Crystal record: MgSnV2O8 (Amm2)

MgSnV2O8 was derived from MgSiV2O8 (Amm2; itself made from PVO4 by substitution) by replacing Si by Sn.

Structure relaxed by PBE in the program GPAW. Also run on that structure: the hybrid HSE03 (VASP) and r2SCAN (GPAW). Relaxed separately: the machine-learned potential PET-OMat-S.

Computing times, on virtual CPUs of a shared server
Method | k-points | One run
PBE (GPAW) | 4×5×5 | 3 min on 4 CPUs
r2SCAN (GPAW) | 4×5×5 | 13 min on 8 CPUs
HSE03 (VASP) | 2×3×3 | not given
PET-OMat-S | n/a | under 1 s on 1 CPU
One run is the wall time to compute the 12-atom cell from scratch, at fixed geometry with those k-points, plus any analysis of its bands, orbitals and charges, which differs between methods.

A machine-learned potential finds that this structure, once disturbed, distorts and gains at least 156 meV per atom.

Orthorhombic, Amm2 (No. 38), with a = 5.946 Å, b = 5.462 Å, c = 9.257 Å
O 4e (1/2, 0.266, 0.009), 4d (0, 0.242, 0.493), 4c (0.261, 0, 0.310), 4c (0.244, 0, 0.697)
Mg 2b (1/2, 0, 0.161)
Sn 2a (0, 0, 0.836)
V 4c (0.264, 0, 0.493)

Mg has 4 O at 1.98 to 2.02 Å; V has 6 O at 1.69 to 2.05 Å; Sn has 4 O at 1.94 to 2.02 Å.

At 0 K, PET-OMat-S finds it unstable, with imaginary vibration at the zone centre (down to 202i cm⁻¹).

Property | Method and value
Band gap (eV) | PBE gives 0.85, HSE03 gives 1.92, r2SCAN gives 1.11
Formation energy (eV/atom) | PBE gives −1.919
Volume per atom (Å³) | PBE gives 12.53, PET-OMat-S gives 12.62

In PBE the valence edge is mainly O p; the conduction edge is mainly V d. Local-orbital LDA in the program CP2K disagrees on the volume per atom, giving 11.47 Å³.